Relaxed structures: TiMo3Si2C6

A uniaxial stress strained TiMo3Si2C6 along [0001]. Positive strain is tensile. Indices refer to the conventional cell of the ordered crystal (P3m1). The atoms and the rest of the lattice relaxed, so that the only stress is the imposed one.

TiMo3Si2C6 (P3m1), relaxed in r2SCAN-L (VASP):
{"group": "P3m1", "cell": {"a": 3.159, "c": 16.725}, "sites": [["C", "1a", 0, 0, 0.3611], ["C", "1a", 0, 0, 0.8908], ["C", "1b", "1/3", "2/3", 0.0379], ["C", "1b", "1/3", "2/3", 0.7185], ["C", "1c", "2/3", "1/3", 0.2117], ["C", "1c", "2/3", "1/3", 0.5418], ["Mo", "1a", 0, 0, 0.4882], ["Mo", "1b", "1/3", "2/3", 0.8365], ["Mo", "1c", "2/3", "1/3", 0.6628], ["Si", "1a", 0, 0, 0.0057], ["Si", "1c", "2/3", "1/3", 0.3258], ["Ti", "1b", "1/3", "2/3", 0.1653]]}

TiMo3Si2C6 (P3m1), relaxed in HISS+SOC (our DFT code):
{"group": "P3m1", "cell": {"a": 3.134, "c": 16.502}, "sites": [["C", "1a", 0, 0, 0.3623], ["C", "1a", 0, 0, 0.8886], ["C", "1b", "1/3", "2/3", 0.0378], ["C", "1b", "1/3", "2/3", 0.7179], ["C", "1c", "2/3", "1/3", 0.2115], ["C", "1c", "2/3", "1/3", 0.5422], ["Mo", "1a", 0, 0, 0.4897], ["Mo", "1b", "1/3", "2/3", 0.8351], ["Mo", "1c", "2/3", "1/3", 0.6633], ["Si", "1a", 0, 0, 0.0047], ["Si", "1c", "2/3", "1/3", 0.327], ["Ti", "1b", "1/3", "2/3", 0.166]]}

TiMo3Si2C6 (P3m1), -1.5% uniaxial strain along [0001], relaxed in r2SCAN (our DFT code):
{"group": "P3m1", "cell": {"a": 3.174, "c": 16.403}, "sites": [["C", "1a", 0, 0, 0.3617], ["C", "1a", 0, 0, 0.8893], ["C", "1b", "1/3", "2/3", 0.0377], ["C", "1b", "1/3", "2/3", 0.7174], ["C", "1c", "2/3", "1/3", 0.211], ["C", "1c", "2/3", "1/3", 0.5415], ["Mo", "1a", 0, 0, 0.4896], ["Mo", "1b", "1/3", "2/3", 0.8366], ["Mo", "1c", "2/3", "1/3", 0.6637], ["Si", "1a", 0, 0, 0.0054], ["Si", "1c", "2/3", "1/3", 0.3262], ["Ti", "1b", "1/3", "2/3", 0.166]]}

TiMo3Si2C6 (P3m1), -1.5% uniaxial strain along [0001], relaxed in PBEsol (our DFT code):
{"group": "P3m1", "cell": {"a": 3.152, "c": 16.404}, "sites": [["C", "1a", 0, 0, 0.362], ["C", "1a", 0, 0, 0.8896], ["C", "1b", "1/3", "2/3", 0.0379], ["C", "1b", "1/3", "2/3", 0.7175], ["C", "1c", "2/3", "1/3", 0.211], ["C", "1c", "2/3", "1/3", 0.5417], ["Mo", "1a", 0, 0, 0.4887], ["Mo", "1b", "1/3", "2/3", 0.8364], ["Mo", "1c", "2/3", "1/3", 0.6631], ["Si", "1a", 0, 0, 0.0062], ["Si", "1c", "2/3", "1/3", 0.3263], ["Ti", "1b", "1/3", "2/3", 0.1657]]}

TiMo3Si2C6 (P3m1), -1.5% uniaxial strain along [0001], relaxed in r2SCAN-L (VASP):
{"group": "P3m1", "cell": {"a": 3.175, "c": 16.476}, "sites": [["C", "1a", 0, 0, 0.3609], ["C", "1a", 0, 0, 0.8904], ["C", "1b", "1/3", "2/3", 0.0378], ["C", "1b", "1/3", "2/3", 0.718], ["C", "1c", "2/3", "1/3", 0.2109], ["C", "1c", "2/3", "1/3", 0.5415], ["Mo", "1a", 0, 0, 0.4889], ["Mo", "1b", "1/3", "2/3", 0.837], ["Mo", "1c", "2/3", "1/3", 0.6635], ["Si", "1a", 0, 0, 0.0059], ["Si", "1c", "2/3", "1/3", 0.3257], ["Ti", "1b", "1/3", "2/3", 0.1656]]}

TiMo3Si2C6 (P3m1), -1.5% uniaxial strain along [0001], relaxed in HSE06 (our DFT code):
{"group": "P3m1", "cell": {"a": 3.156, "c": 16.341}, "sites": [["C", "1a", 0, 0, 0.362], ["C", "1a", 0, 0, 0.8886], ["C", "1b", "1/3", "2/3", 0.0378], ["C", "1b", "1/3", "2/3", 0.7179], ["C", "1c", "2/3", "1/3", 0.2107], ["C", "1c", "2/3", "1/3", 0.542], ["Mo", "1a", 0, 0, 0.4897], ["Mo", "1b", "1/3", "2/3", 0.836], ["Mo", "1c", "2/3", "1/3", 0.6638], ["Si", "1a", 0, 0, 0.0051], ["Si", "1c", "2/3", "1/3", 0.3267], ["Ti", "1b", "1/3", "2/3", 0.166]]}

TiMo3Si2C6 (P3m1), -1.5% uniaxial strain along [0001], relaxed in HISS+SOC (our DFT code):
{"group": "P3m1", "cell": {"a": 3.149, "c": 16.254}, "sites": [["C", "1a", 0, 0, 0.362], ["C", "1a", 0, 0, 0.8884], ["C", "1b", "1/3", "2/3", 0.0379], ["C", "1b", "1/3", "2/3", 0.7175], ["C", "1c", "2/3", "1/3", 0.2107], ["C", "1c", "2/3", "1/3", 0.5418], ["Mo", "1a", 0, 0, 0.4902], ["Mo", "1b", "1/3", "2/3", 0.8357], ["Mo", "1c", "2/3", "1/3", 0.6639], ["Si", "1a", 0, 0, 0.005], ["Si", "1c", "2/3", "1/3", 0.3269], ["Ti", "1b", "1/3", "2/3", 0.1663]]}

TiMo3Si2C6 (P3m1), -0.75% uniaxial strain along [0001], relaxed in r2SCAN (our DFT code):
{"group": "P3m1", "cell": {"a": 3.166, "c": 16.528}, "sites": [["C", "1a", 0, 0, 0.3618], ["C", "1a", 0, 0, 0.8895], ["C", "1b", "1/3", "2/3", 0.0377], ["C", "1b", "1/3", "2/3", 0.7177], ["C", "1c", "2/3", "1/3", 0.2114], ["C", "1c", "2/3", "1/3", 0.5417], ["Mo", "1a", 0, 0, 0.4893], ["Mo", "1b", "1/3", "2/3", 0.8363], ["Mo", "1c", "2/3", "1/3", 0.6634], ["Si", "1a", 0, 0, 0.0053], ["Si", "1c", "2/3", "1/3", 0.3262], ["Ti", "1b", "1/3", "2/3", 0.1659]]}

TiMo3Si2C6 (P3m1), -0.75% uniaxial strain along [0001], relaxed in PBEsol (our DFT code):
{"group": "P3m1", "cell": {"a": 3.144, "c": 16.529}, "sites": [["C", "1a", 0, 0, 0.3622], ["C", "1a", 0, 0, 0.8898], ["C", "1b", "1/3", "2/3", 0.038], ["C", "1b", "1/3", "2/3", 0.7178], ["C", "1c", "2/3", "1/3", 0.2115], ["C", "1c", "2/3", "1/3", 0.5418], ["Mo", "1a", 0, 0, 0.4884], ["Mo", "1b", "1/3", "2/3", 0.8361], ["Mo", "1c", "2/3", "1/3", 0.6628], ["Si", "1a", 0, 0, 0.006], ["Si", "1c", "2/3", "1/3", 0.3263], ["Ti", "1b", "1/3", "2/3", 0.1656]]}

TiMo3Si2C6 (P3m1), -0.75% uniaxial strain along [0001], relaxed in r2SCAN-L (VASP):
{"group": "P3m1", "cell": {"a": 3.167, "c": 16.601}, "sites": [["C", "1a", 0, 0, 0.361], ["C", "1a", 0, 0, 0.8906], ["C", "1b", "1/3", "2/3", 0.0379], ["C", "1b", "1/3", "2/3", 0.7183], ["C", "1c", "2/3", "1/3", 0.2113], ["C", "1c", "2/3", "1/3", 0.5417], ["Mo", "1a", 0, 0, 0.4885], ["Mo", "1b", "1/3", "2/3", 0.8368], ["Mo", "1c", "2/3", "1/3", 0.6632], ["Si", "1a", 0, 0, 0.0058], ["Si", "1c", "2/3", "1/3", 0.3257], ["Ti", "1b", "1/3", "2/3", 0.1655]]}

TiMo3Si2C6 (P3m1), -0.75% uniaxial strain along [0001], relaxed in HSE06 (our DFT code):
{"group": "P3m1", "cell": {"a": 3.149, "c": 16.465}, "sites": [["C", "1a", 0, 0, 0.3622], ["C", "1a", 0, 0, 0.8887], ["C", "1b", "1/3", "2/3", 0.0378], ["C", "1b", "1/3", "2/3", 0.7181], ["C", "1c", "2/3", "1/3", 0.2111], ["C", "1c", "2/3", "1/3", 0.5422], ["Mo", "1a", 0, 0, 0.4894], ["Mo", "1b", "1/3", "2/3", 0.8358], ["Mo", "1c", "2/3", "1/3", 0.6635], ["Si", "1a", 0, 0, 0.0049], ["Si", "1c", "2/3", "1/3", 0.3267], ["Ti", "1b", "1/3", "2/3", 0.1658]]}

TiMo3Si2C6 (P3m1), -0.75% uniaxial strain along [0001], relaxed in HISS+SOC (our DFT code):
{"group": "P3m1", "cell": {"a": 3.141, "c": 16.378}, "sites": [["C", "1a", 0, 0, 0.3621], ["C", "1a", 0, 0, 0.8885], ["C", "1b", "1/3", "2/3", 0.0379], ["C", "1b", "1/3", "2/3", 0.7178], ["C", "1c", "2/3", "1/3", 0.2111], ["C", "1c", "2/3", "1/3", 0.542], ["Mo", "1a", 0, 0, 0.4899], ["Mo", "1b", "1/3", "2/3", 0.8354], ["Mo", "1c", "2/3", "1/3", 0.6636], ["Si", "1a", 0, 0, 0.0048], ["Si", "1c", "2/3", "1/3", 0.3269], ["Ti", "1b", "1/3", "2/3", 0.1661]]}

TiMo3Si2C6 (P3m1), +0.75% uniaxial strain along [0001], relaxed in r2SCAN (our DFT code):
{"group": "P3m1", "cell": {"a": 3.152, "c": 16.778}, "sites": [["C", "1a", 0, 0, 0.3619], ["C", "1a", 0, 0, 0.8898], ["C", "1b", "1/3", "2/3", 0.0378], ["C", "1b", "1/3", "2/3", 0.7181], ["C", "1c", "2/3", "1/3", 0.2122], ["C", "1c", "2/3", "1/3", 0.542], ["Mo", "1a", 0, 0, 0.4887], ["Mo", "1b", "1/3", "2/3", 0.8358], ["Mo", "1c", "2/3", "1/3", 0.6628], ["Si", "1a", 0, 0, 0.0052], ["Si", "1c", "2/3", "1/3", 0.3263], ["Ti", "1b", "1/3", "2/3", 0.1656]]}

TiMo3Si2C6 (P3m1), +0.75% uniaxial strain along [0001], relaxed in PBEsol (our DFT code):
{"group": "P3m1", "cell": {"a": 3.128, "c": 16.779}, "sites": [["C", "1a", 0, 0, 0.3625], ["C", "1a", 0, 0, 0.8901], ["C", "1b", "1/3", "2/3", 0.0382], ["C", "1b", "1/3", "2/3", 0.7181], ["C", "1c", "2/3", "1/3", 0.2124], ["C", "1c", "2/3", "1/3", 0.5421], ["Mo", "1a", 0, 0, 0.4877], ["Mo", "1b", "1/3", "2/3", 0.8355], ["Mo", "1c", "2/3", "1/3", 0.6621], ["Si", "1a", 0, 0, 0.0059], ["Si", "1c", "2/3", "1/3", 0.3264], ["Ti", "1b", "1/3", "2/3", 0.1653]]}

TiMo3Si2C6 (P3m1), +0.75% uniaxial strain along [0001], relaxed in r2SCAN-L (VASP):
{"group": "P3m1", "cell": {"a": 3.152, "c": 16.852}, "sites": [["C", "1a", 0, 0, 0.3612], ["C", "1a", 0, 0, 0.891], ["C", "1b", "1/3", "2/3", 0.038], ["C", "1b", "1/3", "2/3", 0.7186], ["C", "1c", "2/3", "1/3", 0.2121], ["C", "1c", "2/3", "1/3", 0.5419], ["Mo", "1a", 0, 0, 0.4879], ["Mo", "1b", "1/3", "2/3", 0.8363], ["Mo", "1c", "2/3", "1/3", 0.6625], ["Si", "1a", 0, 0, 0.0057], ["Si", "1c", "2/3", "1/3", 0.3258], ["Ti", "1b", "1/3", "2/3", 0.1653]]}

TiMo3Si2C6 (P3m1), +0.75% uniaxial strain along [0001], relaxed in HSE06 (our DFT code):
{"group": "P3m1", "cell": {"a": 3.134, "c": 16.714}, "sites": [["C", "1a", 0, 0, 0.3625], ["C", "1a", 0, 0, 0.8889], ["C", "1b", "1/3", "2/3", 0.0377], ["C", "1b", "1/3", "2/3", 0.7185], ["C", "1c", "2/3", "1/3", 0.2119], ["C", "1c", "2/3", "1/3", 0.5425], ["Mo", "1a", 0, 0, 0.4889], ["Mo", "1b", "1/3", "2/3", 0.8352], ["Mo", "1c", "2/3", "1/3", 0.6628], ["Si", "1a", 0, 0, 0.0047], ["Si", "1c", "2/3", "1/3", 0.3269], ["Ti", "1b", "1/3", "2/3", 0.1657]]}

TiMo3Si2C6 (P3m1), +0.75% uniaxial strain along [0001], relaxed in HISS+SOC (our DFT code):
{"group": "P3m1", "cell": {"a": 3.127, "c": 16.626}, "sites": [["C", "1a", 0, 0, 0.3624], ["C", "1a", 0, 0, 0.8887], ["C", "1b", "1/3", "2/3", 0.0378], ["C", "1b", "1/3", "2/3", 0.7181], ["C", "1c", "2/3", "1/3", 0.2119], ["C", "1c", "2/3", "1/3", 0.5423], ["Mo", "1a", 0, 0, 0.4894], ["Mo", "1b", "1/3", "2/3", 0.8349], ["Mo", "1c", "2/3", "1/3", 0.663], ["Si", "1a", 0, 0, 0.0046], ["Si", "1c", "2/3", "1/3", 0.3271], ["Ti", "1b", "1/3", "2/3", 0.1659]]}

TiMo3Si2C6 (P3m1), +1.5% uniaxial strain along [0001], relaxed in r2SCAN (our DFT code):
{"group": "P3m1", "cell": {"a": 3.145, "c": 16.903}, "sites": [["C", "1a", 0, 0, 0.362], ["C", "1a", 0, 0, 0.8899], ["C", "1b", "1/3", "2/3", 0.0378], ["C", "1b", "1/3", "2/3", 0.7182], ["C", "1c", "2/3", "1/3", 0.2126], ["C", "1c", "2/3", "1/3", 0.5421], ["Mo", "1a", 0, 0, 0.4884], ["Mo", "1b", "1/3", "2/3", 0.8356], ["Mo", "1c", "2/3", "1/3", 0.6625], ["Si", "1a", 0, 0, 0.0051], ["Si", "1c", "2/3", "1/3", 0.3264], ["Ti", "1b", "1/3", "2/3", 0.1656]]}

TiMo3Si2C6 (P3m1), +1.5% uniaxial strain along [0001], relaxed in PBEsol (our DFT code):
{"group": "P3m1", "cell": {"a": 3.121, "c": 16.904}, "sites": [["C", "1a", 0, 0, 0.3626], ["C", "1a", 0, 0, 0.8903], ["C", "1b", "1/3", "2/3", 0.0383], ["C", "1b", "1/3", "2/3", 0.7182], ["C", "1c", "2/3", "1/3", 0.2128], ["C", "1c", "2/3", "1/3", 0.5422], ["Mo", "1a", 0, 0, 0.4874], ["Mo", "1b", "1/3", "2/3", 0.8352], ["Mo", "1c", "2/3", "1/3", 0.6617], ["Si", "1a", 0, 0, 0.0058], ["Si", "1c", "2/3", "1/3", 0.3264], ["Ti", "1b", "1/3", "2/3", 0.1653]]}

TiMo3Si2C6 (P3m1), +1.5% uniaxial strain along [0001], relaxed in r2SCAN-L (VASP):
{"group": "P3m1", "cell": {"a": 3.145, "c": 16.977}, "sites": [["C", "1a", 0, 0, 0.3612], ["C", "1a", 0, 0, 0.8911], ["C", "1b", "1/3", "2/3", 0.0381], ["C", "1b", "1/3", "2/3", 0.7187], ["C", "1c", "2/3", "1/3", 0.2125], ["C", "1c", "2/3", "1/3", 0.542], ["Mo", "1a", 0, 0, 0.4876], ["Mo", "1b", "1/3", "2/3", 0.836], ["Mo", "1c", "2/3", "1/3", 0.6622], ["Si", "1a", 0, 0, 0.0056], ["Si", "1c", "2/3", "1/3", 0.3259], ["Ti", "1b", "1/3", "2/3", 0.1652]]}

TiMo3Si2C6 (P3m1), +1.5% uniaxial strain along [0001], relaxed in HSE06 (our DFT code):
{"group": "P3m1", "cell": {"a": 3.128, "c": 16.839}, "sites": [["C", "1a", 0, 0, 0.3626], ["C", "1a", 0, 0, 0.889], ["C", "1b", "1/3", "2/3", 0.0377], ["C", "1b", "1/3", "2/3", 0.7186], ["C", "1c", "2/3", "1/3", 0.2123], ["C", "1c", "2/3", "1/3", 0.5426], ["Mo", "1a", 0, 0, 0.4887], ["Mo", "1b", "1/3", "2/3", 0.835], ["Mo", "1c", "2/3", "1/3", 0.6625], ["Si", "1a", 0, 0, 0.0047], ["Si", "1c", "2/3", "1/3", 0.327], ["Ti", "1b", "1/3", "2/3", 0.1656]]}

TiMo3Si2C6 (P3m1), +1.5% uniaxial strain along [0001], relaxed in HISS+SOC (our DFT code):
{"group": "P3m1", "cell": {"a": 3.121, "c": 16.749}, "sites": [["C", "1a", 0, 0, 0.3625], ["C", "1a", 0, 0, 0.8888], ["C", "1b", "1/3", "2/3", 0.0377], ["C", "1b", "1/3", "2/3", 0.7182], ["C", "1c", "2/3", "1/3", 0.2123], ["C", "1c", "2/3", "1/3", 0.5424], ["Mo", "1a", 0, 0, 0.4892], ["Mo", "1b", "1/3", "2/3", 0.8347], ["Mo", "1c", "2/3", "1/3", 0.6627], ["Si", "1a", 0, 0, 0.0046], ["Si", "1c", "2/3", "1/3", 0.3272], ["Ti", "1b", "1/3", "2/3", 0.1659]]}

TiMo3Si2C6 (P3m1), +1.5% uniaxial strain along [0001], other dimensions held, relaxed in r2SCAN (our DFT code):
{"group": "P3m1", "cell": {"a": 3.159, "c": 16.903}, "sites": [["C", "1a", 0, 0, 0.3623], ["C", "1a", 0, 0, 0.8894], ["C", "1b", "1/3", "2/3", 0.0376], ["C", "1b", "1/3", "2/3", 0.718], ["C", "1c", "2/3", "1/3", 0.2125], ["C", "1c", "2/3", "1/3", 0.5421], ["Mo", "1a", 0, 0, 0.4889], ["Mo", "1b", "1/3", "2/3", 0.8355], ["Mo", "1c", "2/3", "1/3", 0.6627], ["Si", "1a", 0, 0, 0.0049], ["Si", "1c", "2/3", "1/3", 0.3266], ["Ti", "1b", "1/3", "2/3", 0.1657]]}

TiMo3Si2C6 (P3m1), +1.5% uniaxial strain along [0001], other dimensions held, relaxed in PBEsol (our DFT code):
{"group": "P3m1", "cell": {"a": 3.136, "c": 16.904}, "sites": [["C", "1a", 0, 0, 0.3628], ["C", "1a", 0, 0, 0.8897], ["C", "1b", "1/3", "2/3", 0.0381], ["C", "1b", "1/3", "2/3", 0.7179], ["C", "1c", "2/3", "1/3", 0.2127], ["C", "1c", "2/3", "1/3", 0.5422], ["Mo", "1a", 0, 0, 0.4879], ["Mo", "1b", "1/3", "2/3", 0.8351], ["Mo", "1c", "2/3", "1/3", 0.662], ["Si", "1a", 0, 0, 0.0056], ["Si", "1c", "2/3", "1/3", 0.3266], ["Ti", "1b", "1/3", "2/3", 0.1655]]}

TiMo3Si2C6 (P3m1), +1.5% uniaxial strain along [0001], other dimensions held, relaxed in r2SCAN-L (VASP):
{"group": "P3m1", "cell": {"a": 3.159, "c": 16.977}, "sites": [["C", "1a", 0, 0, 0.3615], ["C", "1a", 0, 0, 0.8906], ["C", "1b", "1/3", "2/3", 0.0379], ["C", "1b", "1/3", "2/3", 0.7185], ["C", "1c", "2/3", "1/3", 0.2124], ["C", "1c", "2/3", "1/3", 0.542], ["Mo", "1a", 0, 0, 0.4881], ["Mo", "1b", "1/3", "2/3", 0.8359], ["Mo", "1c", "2/3", "1/3", 0.6624], ["Si", "1a", 0, 0, 0.0054], ["Si", "1c", "2/3", "1/3", 0.3261], ["Ti", "1b", "1/3", "2/3", 0.1654]]}

TiMo3Si2C6 (P3m1), +1.5% uniaxial strain along [0001], other dimensions held, relaxed in HSE06 (our DFT code):
{"group": "P3m1", "cell": {"a": 3.142, "c": 16.839}, "sites": [["C", "1a", 0, 0, 0.3628], ["C", "1a", 0, 0, 0.8885], ["C", "1b", "1/3", "2/3", 0.0375], ["C", "1b", "1/3", "2/3", 0.7184], ["C", "1c", "2/3", "1/3", 0.2122], ["C", "1c", "2/3", "1/3", 0.5426], ["Mo", "1a", 0, 0, 0.4891], ["Mo", "1b", "1/3", "2/3", 0.8349], ["Mo", "1c", "2/3", "1/3", 0.6628], ["Si", "1a", 0, 0, 0.0045], ["Si", "1c", "2/3", "1/3", 0.3272], ["Ti", "1b", "1/3", "2/3", 0.1658]]}

TiMo3Si2C6 (P3m1), +1.5% uniaxial strain along [0001], other dimensions held, relaxed in HISS+SOC (our DFT code):
{"group": "P3m1", "cell": {"a": 3.134, "c": 16.749}, "sites": [["C", "1a", 0, 0, 0.3627], ["C", "1a", 0, 0, 0.8883], ["C", "1b", "1/3", "2/3", 0.0376], ["C", "1b", "1/3", "2/3", 0.718], ["C", "1c", "2/3", "1/3", 0.2122], ["C", "1c", "2/3", "1/3", 0.5425], ["Mo", "1a", 0, 0, 0.4896], ["Mo", "1b", "1/3", "2/3", 0.8346], ["Mo", "1c", "2/3", "1/3", 0.6629], ["Si", "1a", 0, 0, 0.0044], ["Si", "1c", "2/3", "1/3", 0.3274], ["Ti", "1b", "1/3", "2/3", 0.166]]}
